Relaxed structures: V2SiGe

In V2SiGe, every Si atom was replaced by Sn or Pb. Each began in the structure of V2SiGe, and the atoms and the lattice relaxed within its symmetry.

V2SiGe (Pmmm), unstable to distortion according to a learned potential, relaxed in PBEsol (VASP):
{"group": "Pmmm", "cell": {"a": 3.261, "b": 3.753, "c": 4.347}, "sites": [["Ge", "1g", 0, 0.5, 0.5], ["Si", "1f", 0.5, 0.5, 0], ["V", "1a", 0, 0, 0], ["V", "1d", 0.5, 0, 0.5]]}
